Relaxed structures: In4SiO8

Hydrostatic pressure was applied to In4SiO8. The atoms and the lattice relaxed at each pressure.

In4SiO8 (C2/m), unstable to distortion according to a learned potential, relaxed in WC (SIESTA):
{"group": "C2/m", "cell": {"a": 13.079, "b": 3.192, "c": 10.069, "beta": 126.79}, "sites": [["In", "4i", 0.0423, 0.5, 0.7474], ["In", "4i", 0.2483, 0, 0.6494], ["O", "4i", 0.0815, 0.5, 0.9811], ["O", "4i", 0.111, 0, 0.2123], ["O", "4i", 0.1312, 0, 0.7284], ["O", "4i", 0.1471, 0.5, 0.4714], ["Si", "2a", 0, 0, 0]]}

In4SiO8 (C2/m), at 4 GPa, relaxed in r2SCAN (VASP):
{"group": "C2/m", "cell": {"a": 12.787, "b": 3.143, "c": 9.985, "beta": 126.82}, "sites": [["In", "4i", 0.0435, 0.5, 0.7516], ["In", "4i", 0.2474, 0, 0.6484], ["O", "4i", 0.0848, 0.5, 0.9857], ["O", "4i", 0.1077, 0, 0.2118], ["O", "4i", 0.1318, 0, 0.7291], ["O", "4i", 0.145, 0.5, 0.4713], ["Si", "2a", 0, 0, 0]]}

In4SiO8 (C2/m), at 4 GPa, relaxed in PBEsol (VASP):
{"group": "C2/m", "cell": {"a": 12.756, "b": 3.139, "c": 9.985, "beta": 126.69}, "sites": [["In", "4i", 0.0435, 0.5, 0.7518], ["In", "4i", 0.2472, 0, 0.6477], ["O", "4i", 0.0852, 0.5, 0.986], ["O", "4i", 0.1079, 0, 0.2129], ["O", "4i", 0.1332, 0, 0.7312], ["O", "4i", 0.1448, 0.5, 0.4711], ["Si", "2a", 0, 0, 0]]}

In4SiO8 (C2/m), at 4 GPa, relaxed in WC (SIESTA):
{"group": "C2/m", "cell": {"a": 12.837, "b": 3.157, "c": 9.931, "beta": 126.64}, "sites": [["In", "4i", 0.0431, 0.5, 0.7523], ["In", "4i", 0.2494, 0, 0.6511], ["O", "4i", 0.0895, 0.5, 0.9941], ["O", "4i", 0.1014, 0, 0.2156], ["O", "4i", 0.1358, 0, 0.7366], ["O", "4i", 0.1461, 0.5, 0.4742], ["Si", "2a", 0, 0, 0]]}

In4SiO8 (C2/m), at 8 GPa, relaxed in r2SCAN (VASP):
{"group": "C2/m", "cell": {"a": 12.62, "b": 3.116, "c": 9.88, "beta": 126.73}, "sites": [["In", "4i", 0.0438, 0.5, 0.7546], ["In", "4i", 0.2481, 0, 0.6497], ["O", "4i", 0.0903, 0.5, 0.9947], ["O", "4i", 0.101, 0, 0.2138], ["O", "4i", 0.1341, 0, 0.7334], ["O", "4i", 0.1445, 0.5, 0.4733], ["Si", "2a", 0, 0, 0]]}

In4SiO8 (C2/m), at 8 GPa, relaxed in PBEsol (VASP):
{"group": "C2/m", "cell": {"a": 12.583, "b": 3.112, "c": 9.884, "beta": 126.63}, "sites": [["In", "4i", 0.0442, 0.5, 0.7551], ["In", "4i", 0.2479, 0, 0.6487], ["O", "4i", 0.0906, 0.5, 0.9947], ["O", "4i", 0.1014, 0, 0.2149], ["O", "4i", 0.1359, 0, 0.7357], ["O", "4i", 0.1439, 0.5, 0.4728], ["Si", "2a", 0, 0, 0]]}

In4SiO8 (C2/m), at 8 GPa, relaxed in WC (SIESTA):
{"group": "C2/m", "cell": {"a": 12.994, "b": 3.164, "c": 9.433, "beta": 127.01}, "sites": [["In", "4i", 0.0383, 0.5, 0.7438], ["In", "4i", 0.2425, 0.5, 0.3316], ["O", "4i", 0.085, 0, 0.2226], ["O", "4i", 0.0982, 0.5, 0.016], ["O", "4i", 0.1356, 0, 0.7441], ["O", "4i", 0.1533, 0.5, 0.4906], ["Si", "2a", 0, 0, 0]]}

In4SiO8 (C2/m), at 12 GPa, relaxed in r2SCAN (VASP):
{"group": "C2/m", "cell": {"a": 12.583, "b": 3.101, "c": 9.701, "beta": 126.77}, "sites": [["In", "4i", 0.0431, 0.5, 0.7539], ["In", "4i", 0.2492, 0.5, 0.3456], ["O", "4i", 0.094, 0.5, 0.0023], ["O", "4i", 0.0951, 0, 0.2163], ["O", "4i", 0.1359, 0, 0.7375], ["O", "4i", 0.1455, 0.5, 0.4777], ["Si", "2a", 0, 0, 0]]}

In4SiO8 (C2/m), at 12 GPa, relaxed in PBEsol (VASP):
{"group": "C2/m", "cell": {"a": 12.521, "b": 3.094, "c": 9.73, "beta": 126.65}, "sites": [["In", "4i", 0.0441, 0.5, 0.7551], ["In", "4i", 0.25, 0.5, 0.3477], ["O", "4i", 0.094, 0.5, 0.0013], ["O", "4i", 0.0964, 0, 0.2171], ["O", "4i", 0.1382, 0, 0.7401], ["O", "4i", 0.1443, 0.5, 0.476], ["Si", "2a", 0, 0, 0]]}

In4SiO8 (C2/m), at 12 GPa, relaxed in WC (SIESTA):
{"group": "C2/m", "cell": {"a": 12.915, "b": 3.145, "c": 9.312, "beta": 126.83}, "sites": [["In", "4i", 0.0385, 0.5, 0.7421], ["In", "4i", 0.2408, 0.5, 0.3295], ["O", "4i", 0.0833, 0, 0.224], ["O", "4i", 0.0989, 0.5, 0.0177], ["O", "4i", 0.1389, 0, 0.7498], ["O", "4i", 0.1533, 0.5, 0.4929], ["Si", "2a", 0, 0, 0]]}

In4SiO8 (C2/m), at 16 GPa, relaxed in r2SCAN (VASP):
{"group": "C2/m", "cell": {"a": 12.743, "b": 3.108, "c": 9.311, "beta": 126.9}, "sites": [["In", "4i", 0.0386, 0.5, 0.7442], ["In", "4i", 0.2424, 0.5, 0.3312], ["O", "4i", 0.0854, 0, 0.2216], ["O", "4i", 0.0982, 0.5, 0.015], ["O", "4i", 0.137, 0, 0.7454], ["O", "4i", 0.1513, 0.5, 0.4912], ["Si", "2a", 0, 0, 0]]}

In4SiO8 (C2/m), at 16 GPa, relaxed in PBEsol (VASP):
{"group": "C2/m", "cell": {"a": 12.716, "b": 3.104, "c": 9.251, "beta": 126.63}, "sites": [["In", "4i", 0.0384, 0.5, 0.7422], ["In", "4i", 0.2414, 0.5, 0.3301], ["O", "4i", 0.0856, 0, 0.2239], ["O", "4i", 0.0981, 0.5, 0.0146], ["O", "4i", 0.1399, 0, 0.7508], ["O", "4i", 0.1513, 0.5, 0.4926], ["Si", "2a", 0, 0, 0]]}

In4SiO8 (C2/m), at 16 GPa, relaxed in WC (SIESTA):
{"group": "C2/m", "cell": {"a": 12.813, "b": 3.125, "c": 9.191, "beta": 126.4}, "sites": [["In", "4i", 0.0386, 0.5, 0.7396], ["In", "4i", 0.2391, 0.5, 0.3275], ["O", "4i", 0.0829, 0, 0.2256], ["O", "4i", 0.0986, 0.5, 0.017], ["O", "4i", 0.1437, 0, 0.7582], ["O", "4i", 0.1526, 0.5, 0.4951], ["Si", "2a", 0, 0, 0]]}
